Relaxed structures: Sc5SeP4

In Sc5SeP4, every Sc atom was replaced by Al, Y or La. Each began in the structure of Sc5SeP4, and the atoms and the lattice relaxed within its symmetry.

Sc5SeP4 (R-3m), relaxed in r2SCAN+rVV10:
{"group": "R-3m", "cell": {"a": 3.768, "c": 46.271}, "sites": [["P", "6c", 0, 0, 0.0989], ["P", "6c", 0, 0, 0.3004], ["Sc", "3a", 0, 0, 0], ["Sc", "6c", 0, 0, 0.2042], ["Sc", "6c", 0, 0, 0.3981], ["Se", "3b", 0, 0, 0.5]]}

Al5SeP4 (R-3m), relaxed in PBEsol:
{"group": "R-3m", "cell": {"a": 3.601, "c": 44.274}, "sites": [["Al", "3a", 0, 0, 0], ["Al", "6c", 0, 0, 0.2054], ["Al", "6c", 0, 0, 0.3974], ["P", "6c", 0, 0, 0.0991], ["P", "6c", 0, 0, 0.3004], ["Se", "3b", 0, 0, 0.5]]}

Al5SeP4 (R-3m), relaxed in HSE06:
{"group": "R-3m", "cell": {"a": 3.607, "c": 44.335}, "sites": [["Al", "3a", 0, 0, 0], ["Al", "6c", 0, 0, 0.2055], ["Al", "6c", 0, 0, 0.3972], ["P", "6c", 0, 0, 0.0993], ["P", "6c", 0, 0, 0.3003], ["Se", "3b", 0, 0, 0.5]]}

Y5SeP4 (R-3m), relaxed in PBEsol:
{"group": "R-3m", "cell": {"a": 3.975, "c": 48.767}, "sites": [["P", "6c", 0, 0, 0.0992], ["P", "6c", 0, 0, 0.3003], ["Se", "3b", 0, 0, 0.5], ["Y", "3a", 0, 0, 0], ["Y", "6c", 0, 0, 0.2036], ["Y", "6c", 0, 0, 0.3984]]}

Y5SeP4 (R-3m), relaxed in HSE06:
{"group": "R-3m", "cell": {"a": 4.013, "c": 49.291}, "sites": [["P", "6c", 0, 0, 0.0993], ["P", "6c", 0, 0, 0.3003], ["Se", "3b", 0, 0, 0.5], ["Y", "3a", 0, 0, 0], ["Y", "6c", 0, 0, 0.2037], ["Y", "6c", 0, 0, 0.3983]]}

La5SeP4 (R-3m), relaxed in PBEsol:
{"group": "R-3m", "cell": {"a": 4.233, "c": 51.932}, "sites": [["La", "3a", 0, 0, 0], ["La", "6c", 0, 0, 0.2028], ["La", "6c", 0, 0, 0.3988], ["P", "6c", 0, 0, 0.0999], ["P", "6c", 0, 0, 0.3001], ["Se", "3b", 0, 0, 0.5]]}

La5SeP4 (R-3m), relaxed in r2SCAN+rVV10:
{"group": "R-3m", "cell": {"a": 4.278, "c": 52.537}, "sites": [["La", "3a", 0, 0, 0], ["La", "6c", 0, 0, 0.2029], ["La", "6c", 0, 0, 0.3988], ["P", "6c", 0, 0, 0.1001], ["P", "6c", 0, 0, 0.3], ["Se", "3b", 0, 0, 0.5]]}

La5SeP4 (R-3m), relaxed in HSE06:
{"group": "R-3m", "cell": {"a": 4.275, "c": 52.523}, "sites": [["La", "3a", 0, 0, 0], ["La", "6c", 0, 0, 0.2031], ["La", "6c", 0, 0, 0.3986], ["P", "6c", 0, 0, 0.1], ["P", "6c", 0, 0, 0.3001], ["Se", "3b", 0, 0, 0.5]]}

Y5SeP4 (R-3m), held on the lattice of Sc5SeP4, relaxed in r2SCAN:
{"group": "R-3m", "cell": {"a": 3.778, "c": 46.409}, "sites": [["P", "6c", 0, 0, 0.0993], ["P", "6c", 0, 0, 0.3003], ["Se", "3b", 0, 0, 0.5], ["Y", "3a", 0, 0, 0], ["Y", "6c", 0, 0, 0.2027], ["Y", "6c", 0, 0, 0.3988]]}

Y5SeP4 (R-3m), held on the lattice of Sc5SeP4, relaxed in PBEsol:
{"group": "R-3m", "cell": {"a": 3.733, "c": 45.785}, "sites": [["P", "6c", 0, 0, 0.0991], ["P", "6c", 0, 0, 0.3003], ["Se", "3b", 0, 0, 0.5], ["Y", "3a", 0, 0, 0], ["Y", "6c", 0, 0, 0.2026], ["Y", "6c", 0, 0, 0.3988]]}

Y5SeP4 (R-3m), held on the lattice of Sc5SeP4, relaxed in HSE06:
{"group": "R-3m", "cell": {"a": 3.768, "c": 46.28}, "sites": [["P", "6c", 0, 0, 0.0993], ["P", "6c", 0, 0, 0.3003], ["Se", "3b", 0, 0, 0.5], ["Y", "3a", 0, 0, 0], ["Y", "6c", 0, 0, 0.2028], ["Y", "6c", 0, 0, 0.3988]]}
